Relaxed structures: Pb8Hf4Ti4SeO23

A second Se atom was put on O sites at different distances from the first, in Se-doped Pb2HfTiO6. All runs used one cell of 40 atoms, in which the atoms and the lattice relaxed.

Pb8Hf4Ti4SeO23 (P1), relaxed in HSE06:
40
Lattice="0.047 7.7646 -0.0189 -0.0723 -1.9192 -9.0017 -9.7755 1.8841 -0.0805" pbc="T T T"
Pb -6.678 1.915 -8.775
Pb -6.601 5.76 -8.817
O -4.667 1.91 -7.826
O -4.589 5.761 -7.848
O -7.002 -0.056 -7.416
O -6.957 3.899 -7.426
Pb -0.86 -0.053 -6.781
O -2.25 1.715 -6.595
O -2.203 5.961 -6.513
Ti -3.93 1.892 -6.179
Ti -3.925 5.794 -6.183
Pb -9.737 5.86 -5.95
O -4.297 -0.021 -5.717
O -4.11 3.839 -5.745
Hf -6.577 3.889 -5.518
Hf -6.533 7.722 -5.548
O -6.185 1.923 -5.17
O -5.953 5.794 -5.224
O -8.436 4.229 -4.925
O -8.396 7.421 -4.88
Se -0.937 0.045 -4.106
O -1.142 3.772 -4.028
O -3.772 1.933 -3.933
O -3.678 5.764 -3.892
Hf -3.084 3.835 -3.642
Hf -3.522 -0.031 -3.482
O -5.688 3.857 -3.385
O -5.604 7.741 -3.334
Ti -5.966 1.983 -2.951
Pb -9.309 4.08 -2.897
Ti -5.882 5.738 -2.906
Pb -9.054 7.823 -2.797
O -7.697 1.922 -2.69
O -7.572 5.811 -2.562
O -2.925 3.809 -1.711
O -3 7.746 -1.641
O -5.324 1.972 -1.27
O -5.219 5.756 -1.236
Pb -3.319 1.978 -0.32
Pb -3.212 5.786 -0.282

Pb8Hf4Ti4SeO23 (P1), relaxed in PBEsol:
40
Lattice="0.0276 7.7462 -0.0043 -0.0601 -1.9312 -8.8687 -9.5414 1.9023 -0.0695" pbc="T T T"
Pb -6.484 5.776 -8.787
Pb -6.535 1.93 -8.739
O -4.537 1.931 -7.705
O -4.491 5.772 -7.723
O -6.881 -0.029 -7.378
O -6.861 3.877 -7.374
Pb -0.681 -0.054 -6.732
O -2.073 1.771 -6.525
O -2.059 5.918 -6.452
Ti -3.762 1.897 -6.055
Ti -3.787 5.794 -6.055
Pb -0.035 3.902 -5.837
O -4.011 3.843 -5.658
O -4.149 -0.007 -5.649
Hf -6.419 3.878 -5.487
Hf -6.407 7.713 -5.5
O -6.074 1.922 -5.062
O -5.84 5.791 -5.122
O -8.255 4.188 -4.838
O -8.256 7.413 -4.836
Se -0.913 0.037 -4.087
O -3.64 1.928 -3.879
O -1.121 3.813 -3.907
O -3.578 5.777 -3.827
Hf -3.063 3.843 -3.492
Hf -3.432 -0.015 -3.35
O -5.513 3.849 -3.293
O -5.526 7.733 -3.268
Ti -5.883 1.971 -2.908
Ti -5.78 5.737 -2.881
Pb -9.14 4.032 -2.784
Pb -9.008 7.716 -2.752
O -7.6 1.931 -2.562
O -7.474 5.785 -2.474
O -2.829 3.818 -1.574
O -2.819 7.743 -1.53
O -5.176 1.911 -1.229
O -5.08 5.799 -1.213
Pb -3.2 1.945 -0.187
Pb -3.104 5.763 -0.138

Pb8Hf4Ti4SeO23 (P1), relaxed in r2SCAN:
40
Lattice="0.0364 7.7708 -0.0069 -0.0817 -1.9344 -8.9422 -9.6527 1.898 -0.0909" pbc="T T T"
Pb -6.623 1.932 -8.777
Pb -6.561 5.785 -8.816
O -4.61 1.924 -7.792
O -4.55 5.782 -7.81
O -6.943 -0.048 -7.404
O -6.909 3.896 -7.404
Pb -0.761 -0.052 -6.773
O -2.165 1.74 -6.579
O -2.134 5.959 -6.498
Ti -3.855 1.896 -6.136
Ti -3.866 5.804 -6.137
Pb -9.655 5.843 -5.956
O -4.229 -0.015 -5.7
O -4.066 3.848 -5.719
Hf -6.508 3.889 -5.507
Hf -6.482 7.73 -5.527
O -5.904 5.802 -5.187
O -6.138 1.923 -5.131
O -8.353 4.221 -4.884
O -8.336 7.424 -4.857
Se -0.92 0.043 -4.108
O -1.143 3.793 -3.984
O -3.714 1.931 -3.912
O -3.636 5.779 -3.862
Hf -3.085 3.844 -3.577
Hf -3.469 -0.026 -3.435
O -5.599 3.857 -3.345
O -5.564 7.748 -3.299
Ti -5.922 1.974 -2.932
Ti -5.826 5.747 -2.893
Pb -9.243 4.082 -2.845
Pb -9.041 7.788 -2.772
O -7.653 1.919 -2.633
O -7.528 5.807 -2.53
O -2.884 3.819 -1.654
O -2.931 7.754 -1.594
O -5.253 1.947 -1.242
O -5.154 5.772 -1.212
Pb -3.254 1.953 -0.255
Pb -3.149 5.77 -0.211

Pb4Hf2Ti2SeO11 (P1), close pair, relaxed in HSE06:
40
Lattice="0.07 7.7704 -0.0042 -0.1669 -1.9371 -9.0515 -9.9559 1.8564 -0.1726" pbc="T T T"
Pb -6.923 1.971 -8.863
Pb -6.777 5.818 -8.828
O -4.739 5.779 -7.899
O -4.905 1.906 -7.85
O -7.175 -0.067 -7.466
O -7.121 3.912 -7.461
Se -1.889 1.872 -7.129
Pb -0.621 -0.554 -6.668
O -2.336 5.84 -6.531
Ti -4.311 1.907 -6.213
Ti -4.061 5.776 -6.245
Pb -10.012 5.677 -6.116
O -4.39 -0.015 -5.788
O -4.265 3.805 -5.812
Hf -6.703 7.709 -5.574
Hf -6.775 3.902 -5.546
O -6.224 1.922 -5.35
O -6.103 5.788 -5.3
O -8.647 4.172 -4.996
O -8.512 7.545 -4.881
Se -1.026 0.011 -4.059
O -1.218 3.703 -4.064
O -3.927 1.927 -3.954
O -3.809 5.735 -3.962
Hf -3.165 3.813 -3.724
Hf -3.647 -0.058 -3.585
O -5.845 3.843 -3.473
O -5.719 7.736 -3.385
Ti -6.063 1.987 -2.966
Pb -9.542 4.093 -2.987
Ti -6.022 5.717 -2.942
O -7.812 1.951 -2.809
Pb -9.152 7.88 -2.833
O -7.722 5.756 -2.658
O -3.061 3.799 -1.797
O -3.171 7.73 -1.713
O -5.501 2.016 -1.28
O -5.399 5.661 -1.262
Pb -3.406 1.934 -0.384
Pb -3.316 5.749 -0.385

Pb4Hf2Ti2SeO11 (P1), close pair, relaxed in PBEsol:
40
Lattice="0.0835 7.7639 -0.0066 -0.1841 -1.9328 -8.9086 -9.7624 1.8364 -0.1891" pbc="T T T"
Pb -6.827 1.948 -8.833
Pb -6.681 5.793 -8.819
O -4.823 1.894 -7.758
O -4.66 5.769 -7.801
O -7.103 -0.058 -7.422
O -7.038 3.901 -7.422
Se -1.809 1.85 -7.043
Pb -0.487 -0.596 -6.597
O -2.214 5.798 -6.485
Ti -4.179 1.884 -6.111
Pb -9.783 5.665 -6.061
Ti -3.947 5.765 -6.144
O -4.296 -0.033 -5.726
O -4.189 3.8 -5.744
Hf -6.625 3.884 -5.527
Hf -6.577 7.699 -5.547
O -6.137 1.906 -5.246
O -6 5.783 -5.211
O -8.472 4.138 -4.92
O -8.397 7.536 -4.864
Se -1.009 0.058 -4.04
O -1.181 3.735 -3.966
O -3.831 1.907 -3.917
O -3.711 5.735 -3.918
Hf -3.128 3.805 -3.623
Hf -3.579 -0.065 -3.48
O -5.704 3.835 -3.408
O -5.631 7.727 -3.334
Ti -5.991 1.972 -2.948
Pb -9.393 4.077 -2.9
Ti -5.931 5.716 -2.938
Pb -9.077 7.852 -2.794
O -7.741 1.957 -2.724
O -7.641 5.75 -2.609
O -2.995 3.787 -1.704
O -3.015 7.706 -1.636
O -5.394 1.975 -1.254
O -5.291 5.693 -1.249
Pb -3.315 1.912 -0.277
Pb -3.223 5.725 -0.276

Pb4Hf2Ti2SeO11 (P1), close pair, relaxed in r2SCAN:
40
Lattice="0.0589 7.784 -0.0065 -0.2119 -1.9371 -8.982 -9.8499 1.8729 -0.2263" pbc="T T T"
Pb -6.917 1.97 -8.879
Pb -6.786 5.826 -8.857
O -4.745 5.796 -7.893
O -4.896 1.915 -7.846
O -7.154 -0.06 -7.459
O -7.105 3.923 -7.462
Se -1.863 1.892 -7.103
Pb -0.579 -0.549 -6.678
O -2.309 5.852 -6.551
Ti -4.257 1.913 -6.202
Ti -4.043 5.795 -6.232
Pb -9.865 5.735 -6.124
O -4.362 -0.011 -5.791
O -4.264 3.826 -5.813
Hf -6.718 3.908 -5.559
Hf -6.671 7.73 -5.579
O -6.208 1.927 -5.316
O -6.079 5.809 -5.283
O -8.574 4.192 -4.973
O -8.48 7.538 -4.879
Se -1.017 0.02 -4.072
O -3.884 1.935 -3.968
O -1.214 3.749 -4.026
O -3.786 5.762 -3.965
Hf -3.167 3.835 -3.698
Hf -3.614 -0.046 -3.569
O -5.792 3.857 -3.457
O -5.7 7.758 -3.381
Ti -6.044 1.99 -2.977
Pb -9.504 4.126 -2.97
Ti -5.996 5.741 -2.958
O -7.798 1.956 -2.78
Pb -9.165 7.887 -2.828
O -7.707 5.776 -2.643
O -3.053 3.817 -1.778
O -3.138 7.752 -1.709
O -5.455 2.01 -1.281
O -5.359 5.7 -1.269
Pb -3.363 1.94 -0.354
Pb -3.277 5.778 -0.356

Pb4Hf2Ti2SeO11 (P1), middle pair, relaxed in HSE06:
40
Lattice="0.0065 7.8194 0.0126 0.0528 -1.969 -8.9912 -10.4877 1.9494 0.0544" pbc="T T T"
Pb -6.948 1.989 -8.715
Pb -6.926 5.879 -8.739
O -4.95 1.95 -7.751
O -4.932 5.87 -7.753
O -7.287 -0.042 -7.364
O -7.26 3.937 -7.358
Pb -1.088 -0.018 -6.544
O -2.571 1.67 -6.453
O -2.576 6.146 -6.427
Ti -4.242 1.914 -6.086
Ti -4.256 5.882 -6.081
Pb -9.875 5.855 -5.942
O -4.486 3.895 -5.67
O -4.636 0.003 -5.643
Hf -6.869 3.915 -5.466
Hf -6.878 7.803 -5.465
O -6.478 1.95 -5.107
O -6.355 5.855 -5.112
O -8.756 4.184 -4.851
O -8.771 7.514 -4.833
O -4.093 1.938 -3.856
Se -1.055 3.897 -3.851
Se -1.059 -0.003 -3.844
O -4.039 5.859 -3.84
Hf -3.739 3.899 -3.463
Hf -3.749 -0.014 -3.424
O -5.93 3.902 -3.286
O -5.945 7.803 -3.235
Ti -6.296 1.945 -2.888
Pb -9.563 3.901 -2.765
Ti -6.288 5.851 -2.83
Pb -9.565 7.794 -2.757
O -8.013 1.945 -2.724
O -7.976 5.838 -2.515
O -3.418 3.894 -1.576
O -3.445 7.809 -1.533
O -5.722 1.964 -1.182
O -5.647 5.814 -1.154
Pb -3.723 1.94 -0.189
Pb -3.649 5.816 -0.162

Pb4Hf2Ti2SeO11 (P1), middle pair, relaxed in PBEsol:
40
Lattice="0.0076 7.7945 0.003 0.0613 -1.9518 -8.8693 -10.3545 1.9415 0.0623" pbc="T T T"
Pb -6.867 1.96 -8.692
Pb -6.844 5.842 -8.721
O -4.884 1.934 -7.651
O -4.862 5.854 -7.663
O -7.226 -0.044 -7.322
O -7.197 3.936 -7.32
Pb -0.981 -0.016 -6.456
O -2.474 1.677 -6.399
O -2.477 6.116 -6.376
Ti -4.151 1.915 -5.982
Ti -4.164 5.863 -5.983
Pb -9.73 5.838 -5.921
O -4.55 0.004 -5.567
O -4.42 3.887 -5.607
Hf -6.775 3.904 -5.439
Hf -6.788 7.785 -5.441
O -6.401 1.947 -5.037
O -6.283 5.843 -5.039
O -8.654 4.15 -4.805
O -8.67 7.522 -4.791
Se -1.05 0.004 -3.762
O -4.019 1.937 -3.797
Se -1.061 3.892 -3.845
O -3.968 5.845 -3.788
Hf -3.685 3.892 -3.361
Hf -3.702 -0.008 -3.323
O -5.862 3.894 -3.23
O -5.877 7.788 -3.179
Ti -6.236 1.946 -2.856
Ti -6.222 5.837 -2.817
O -7.964 1.946 -2.652
Pb -9.474 3.906 -2.7
Pb -9.474 7.767 -2.694
O -7.92 5.83 -2.464
O -3.328 3.891 -1.486
O -3.368 7.785 -1.448
O -5.645 1.981 -1.142
O -5.568 5.801 -1.13
Pb -3.656 1.953 -0.075
Pb -3.588 5.821 -0.056

Pb4Hf2Ti2SeO11 (P1), middle pair, relaxed in r2SCAN:
40
Lattice="0.0066 7.8212 0.0051 0.0442 -1.9609 -8.9366 -10.4187 1.9496 0.0426" pbc="T T T"
Pb -6.897 5.868 -8.751
Pb -6.923 1.977 -8.719
O -4.921 1.945 -7.73
O -4.901 5.872 -7.738
O -7.254 -0.041 -7.351
O -7.226 3.945 -7.348
Pb -1.028 -0.015 -6.518
O -2.525 1.674 -6.437
O -2.527 6.147 -6.415
Ti -4.208 1.919 -6.053
Ti -4.22 5.885 -6.053
Pb -9.818 5.86 -5.954
O -4.455 3.9 -5.655
O -4.599 0.004 -5.62
Hf -6.838 3.918 -5.459
Hf -6.845 7.81 -5.462
O -6.441 1.954 -5.099
O -6.328 5.86 -5.103
O -8.721 4.177 -4.836
O -8.734 7.532 -4.821
Se -1.069 3.903 -3.851
Se -1.055 0.001 -3.815
O -4.07 1.943 -3.825
O -4.021 5.865 -3.815
Hf -3.717 -0.009 -3.39
Hf -3.708 3.905 -3.43
O -5.904 3.908 -3.27
O -5.918 7.812 -3.22
Ti -6.259 1.951 -2.88
Ti -6.247 5.857 -2.83
O -7.993 1.952 -2.713
Pb -9.517 3.911 -2.731
Pb -9.517 7.798 -2.725
O -7.951 5.847 -2.51
O -3.399 3.904 -1.545
O -3.428 7.811 -1.508
O -5.689 1.979 -1.16
O -5.612 5.824 -1.137
Pb -3.684 1.958 -0.142
Pb -3.61 5.836 -0.115

Pb4Hf2Ti2SeO11 (P1), far pair, relaxed in HSE06:
40
Lattice="-0.0552 7.9252 -0.1632 0.2533 -1.7971 -9.0513 -10.1744 2.0586 0.2148" pbc="T T T"
Pb -6.74 6.109 -8.84
Pb -6.449 1.959 -8.423
O -4.716 5.685 -7.771
O -4.35 2.119 -7.731
O -6.664 0.013 -7.316
O -8.023 5.139 -7.334
O -2.306 6.287 -6.575
O -1.969 1.831 -6.515
Pb -0.2 0.438 -6.284
Pb -1.083 4.226 -6.305
Ti -3.956 5.944 -6.163
Ti -3.649 2.075 -6.068
O -3.47 4.027 -5.726
O -4.262 0.139 -5.574
Se -6.696 2.663 -5.483
Hf -6.481 8.003 -5.536
Hf -7.88 5.172 -5.431
O -5.943 6.024 -5.184
O -8.351 7.208 -5.082
O -9.555 4.27 -4.851
O -1.133 4.351 -4.077
O -3.303 2.055 -3.987
O -3.811 6.002 -3.784
Se -0.845 -0.297 -3.715
Hf -3.04 4.029 -3.477
O -5.729 8.379 -3.45
Hf -3.582 0.148 -3.381
O -7.541 5.297 -3.222
O -5.202 3.835 -3.108
Ti -5.771 5.569 -3.076
Pb -9.464 7.47 -3.056
Ti -6.127 2.214 -2.595
Pb -9.46 3.93 -2.56
O -7.839 2.351 -2.345
O -3.336 8.174 -1.651
O -2.745 3.931 -1.575
O -5.479 6.048 -1.399
O -5.484 2.249 -0.927
Pb -3.58 6.342 -0.288
Pb -3.309 2.33 -0.13

Pb4Hf2Ti2SeO11 (P1), far pair, relaxed in PBEsol:
40
Lattice="-0.0345 7.832 -0.1054 0.2631 -1.8386 -8.9245 -10.0151 2.0111 0.2461" pbc="T T T"
Pb -6.555 5.98 -8.764
Pb -6.367 1.936 -8.407
O -4.282 2.15 -7.641
O -4.568 5.626 -7.619
O -6.577 -0.016 -7.268
O -7.892 5.001 -7.251
O -1.926 1.746 -6.416
O -2.14 6.257 -6.431
Pb -0.261 0.216 -6.234
Pb -0.93 4.03 -6.127
Ti -3.812 5.88 -6.008
Ti -3.612 2.043 -5.949
O -3.358 3.977 -5.594
O -4.176 0.12 -5.501
Se -6.523 2.594 -5.363
Hf -7.732 5.029 -5.356
Hf -6.366 7.852 -5.448
O -5.815 5.892 -5.087
O -8.242 7.072 -5.018
O -9.427 4.16 -4.786
O -3.28 2.015 -3.859
O -1.03 4.198 -3.869
O -3.71 5.909 -3.659
Se -0.846 -0.361 -3.625
Hf -3.517 0.114 -3.258
Hf -2.965 3.967 -3.333
O -5.66 8.145 -3.295
O -7.466 5.269 -3.106
O -5.138 3.794 -3.018
Ti -5.689 5.533 -2.952
Pb -9.156 7.338 -2.892
Ti -6.052 2.137 -2.587
Pb -9.434 3.88 -2.502
O -7.762 2.277 -2.304
O -3.221 8.034 -1.484
O -2.703 3.884 -1.422
O -5.401 5.912 -1.221
O -5.415 2.184 -0.889
Pb -3.448 6.106 -0.129
Pb -3.276 2.209 -0.005

Pb4Hf2Ti2SeO11 (P1), far pair, relaxed in r2SCAN:
40
Lattice="-0.0479 7.8845 -0.1114 0.2432 -1.8456 -8.9913 -10.0619 2.0409 0.2197" pbc="T T T"
Pb -6.633 6.036 -8.81
Pb -6.4 1.93 -8.48
O -4.319 2.146 -7.706
O -4.621 5.656 -7.7
O -6.605 -0.012 -7.316
O -7.947 5.073 -7.284
O -1.952 1.783 -6.456
O -2.2 6.299 -6.486
Pb -0.291 0.256 -6.279
Pb -0.948 4.067 -6.197
Ti -3.865 5.913 -6.079
Ti -3.65 2.067 -6.016
O -3.404 4.009 -5.658
O -4.215 0.133 -5.548
Hf -6.424 7.908 -5.493
Se -6.59 2.607 -5.41
Hf -7.779 5.061 -5.39
O -5.863 5.947 -5.138
O -8.293 7.118 -5.046
O -9.488 4.213 -4.829
O -1.07 4.247 -3.958
O -3.311 2.039 -3.912
Se -0.85 -0.355 -3.664
O -3.751 5.96 -3.697
Hf -2.999 3.998 -3.395
Hf -3.544 0.129 -3.323
O -5.704 8.23 -3.347
O -5.17 3.828 -3.053
O -7.501 5.299 -3.146
Ti -5.723 5.57 -2.985
Pb -9.266 7.375 -2.951
Ti -6.08 2.17 -2.607
Pb -9.475 3.908 -2.539
O -7.785 2.335 -2.312
O -2.712 3.889 -1.492
O -3.295 8.114 -1.547
O -5.422 5.957 -1.262
O -5.43 2.222 -0.91
Pb -3.482 6.22 -0.182
Pb -3.278 2.253 -0.058
